Crystal record: Mg16HoCo12 (I-43m)

The starting structure is that of Mg16SmAl12 (I-43m), with Sm replaced by Ho, and Al replaced by Co.

VASP relaxed the atoms and the lattice in PBE, with PBE PAW potentials (Mg, Co, Ho_3), a 520 eV cutoff, Gaussian smearing of 0.1 eV and 4×4×4 k-points along the computed cell's own vectors. The spins are collinear and spin–orbit coupling is left out, so no moment has an orbital part. An atom's moment is the part within a sphere round it, so the atoms' moments needn't add up to the cell's. In a test, such moments on V to Ni lay typically 0.2 to 0.4 μB from measured ordered moments. In a test, a search of spin orders like the one below ended with antiparallel spins for three in four known antiferromagnets, and with parallel ones for seven in eight ferromagnets.

Computing times, on virtual CPUs of a shared Intel Xeon server
Method | k-points | Work | Runs | Total CPU time
PBE (VASP) | 4×4×4 | 1 cell of 29 atoms, relaxed | 4 | 7.5 h
A total includes any relaxation, mostly from another method's geometry, and further runs for band edges, spin states, other properties or references, whose cells and meshes can differ.

The 4f electrons of Ho are frozen in the core, as in Ho³⁺, so no computed moment includes theirs. By Hund's rules the free ion has 10 μB, from spin and orbit together, and a crystal's field can lower that. The PBE formation energy is against the pure elements, each relaxed by the same method, and has no fitted corrections. In a test on known compounds, such values lay typically 0.05 eV per atom from measured enthalpies, and over 0.18 in one case of ten.

The crystal is cubic, I-43m (No. 217), with a = 9.784 Å. These and the sites are of the conventional cell, and the computed one has 29 atoms.

Element | Site | Position | Spin moment in PBE, without the 4f electrons of Ho (μB)
Mg | 8c | 0.1789, 0.1789, 0.1789 | −0.02
Mg | 24g | 0.1442, 0.1442, 0.4634 | −0.01
Co | 24g | 0.0860, 0.0860, 0.7369 | 1.35
Ho | 2a | 0, 0, 0 | −0.26

Property | Method and value
Net spin moment of the 29-atom cell, without the 4f electrons of Ho | PBE gives 14.86 μB
Formation energy | PBE gives 0.069 eV/atom
Volume | PBE gives 16.15 Å³ per atom

In PBE the state given has parallel spins, and no gap or one of under 0.1 eV. Its spins started with sizes of 2.5 μB on Co. The crystal was first relaxed from a start with parallel spins, and two other patterns of signs were then tried at that geometry. The first state is the one given. The nearest other had no atom with a moment of 0.1 μB or more, with a net moment of 0.00 μB for this cell, and lay 77 meV per atom of Co above it. An order that wasn't tried may lie lower. The relaxation kept the symmetry of the atoms and their starting spins. Any distortions of under 0.02 Å were then averaged out.

As the formation energy is positive, the crystal is unstable against its elements in this method.